Computed properties of BaSeCl (Immm)

This crystal was derived from BaSBr (Immm) by replacing S by Se, then replacing Br by Cl.

Structure relaxed by HSE06 in the program VASP. Also run on that structure: the hybrid DD-r2SCANH (VASP). Relaxed separately: r2SCAN (VASP) and the machine-learned potential PET-MAD-S 1.6.

Computing times, on virtual CPUs of a shared AMD EPYC server
Method | k-points | One run
HSE06 (VASP) | 4×4×4 | not given
r2SCAN (VASP) | 6×6×6 | not given
TASK (GPAW) | 6×6×6 | 16 min on 2 CPUs
DD-r2SCANH (VASP) | 3×3×3 | not given
PET-MAD-S 1.6 | n/a | under 1 s on 1 CPU
One run is the wall time to compute the 6-atom cell from scratch, at fixed geometry with those k-points, plus any analysis of its bands, orbitals and charges, which differs between methods. One run of DD-r2SCANH (VASP) leaves out the run for its permittivity. Semilocal runs correct the energies, forces and stresses of HSE06 (VASP) for a coarse k-mesh, and a single run's time leaves them out.

The DD-r2SCANH k-mesh misses a band edge, which was reached by a step of 0.77 eV along the r2SCAN bands. DD-r2SCANH is a dielectric-dependent global hybrid on r2SCAN, whose share of exact exchange is 1/ε∞. By the cell's electronic permittivity in PBEsol, 1/ε∞ is 26.0%. The HSE06 k-mesh is coarse, which can put its gap about 0.05 eV off.

The crystal is orthorhombic (Immm). Its primitive cell in extended XYZ format, in Å:
6
Lattice="-4.6157 0 0 0 5.8416 0 2.3078 -2.9208 -7.6088" pbc="T T T"
Se 0 1.725 0
Se 0 4.117 0
Cl 0 2.921 -4.233
Cl -2.308 0 -3.375
Ba -2.308 2.921 -2.123
Ba 0 0 -5.486

Ba has 4 Cl at 3.13 to 3.18 and 4 Se at 3.36 Å.

At 0 K, PBEsol in the program GPAW finds it unstable against strain, though PBEsol in the program VASP finds no imaginary vibration at the zone centre.

Property | Method and value
Band gap (eV) | HSE06 gives 2.31, r2SCAN gives 1.56, DD-r2SCANH gives 3.28
Formation energy (eV/atom) | HSE06 gives −2.162, r2SCAN gives −2.272, PET-MAD-S 1.6 gives −2.296
Volume per atom (Å³) | HSE06 gives 34.19, r2SCAN gives 34.07, PET-MAD-S 1.6 gives 34.01
Harmonic-mean electron mass (m_e) | r2SCAN gives 0.401
Highest TO phonon at Γ (cm⁻¹) | PET-MAD-S 1.6 gives 276

In HSE06 the gap is indirect; the valence edge is mainly Se p; the conduction edge is mainly Se p.